CoPt3Si8 (R-3m)

This crystal was modelled from CoNi3Si8 (R-3m; itself made from NiSi2 by substitution) by replacing Ni by Pt.

The geometry is from PBE (VASP, 450 eV cutoff) under symmetry constraints. Values from the machine-learned potential PET-OMat-S and SCAN (VASP) follow a separate relaxation.

Computing times, on virtual CPUs of a shared server
Method | k-points | One run
PBE (VASP) | 9×9×9 | 3.8 min on 2 CPUs
SCAN (VASP) | 9×9×9 | 3.9 min on 16 CPUs
PET-OMat-S | n/a | under 1 s on 1 CPU
One run is the wall time to compute the 12-atom cell from scratch, at fixed geometry with those k-points, plus any analysis of its bands, orbitals and charges, which differs between methods.

The density of states is a broadened average over interpolated bands, and can be 20% or more from the value at the Fermi level itself. The properties listed below are for a state with no moment on Co.

The crystal is trigonal (R-3m). Its primitive cell in fractional coordinates:
a, b, c = 4.009, 4.009, 13.494 Å; α, β, γ = 98.54°, 90°, 60°
Si 0.8108 0.3784 0.5676
Si 0.9431 0.1138 0.1707
Si 0.5638 0.8724 0.3086
Si 0.6834 0.6332 0.9498
Si 0.3166 0.3668 0.0502
Si 0.4362 0.1276 0.6914
Si 0.0569 0.8862 0.8293
Si 0.1892 0.6216 0.4324
Co 0 0 0
Pt 0.7483 0.5035 0.7552
Pt 0.5 0 0.5
Pt 0.2517 0.4965 0.2448

At 0 K, PET-OMat-S finds no imaginary vibration in a supercell of 48 atoms.

Method | Formation energy (eV/atom) | Volume per atom (Å³) | Bulk modulus (GPa) | Density of states within 0.4 eV of E_F (states/eV per atom)
PBE | −0.445 | 15.42 | n/a | 0.19
PET-OMat-S | −0.432 | 15.44 | 145 | n/a
SCAN | −0.573 | 14.80 | n/a | 0.14

It has no band gap in PBE.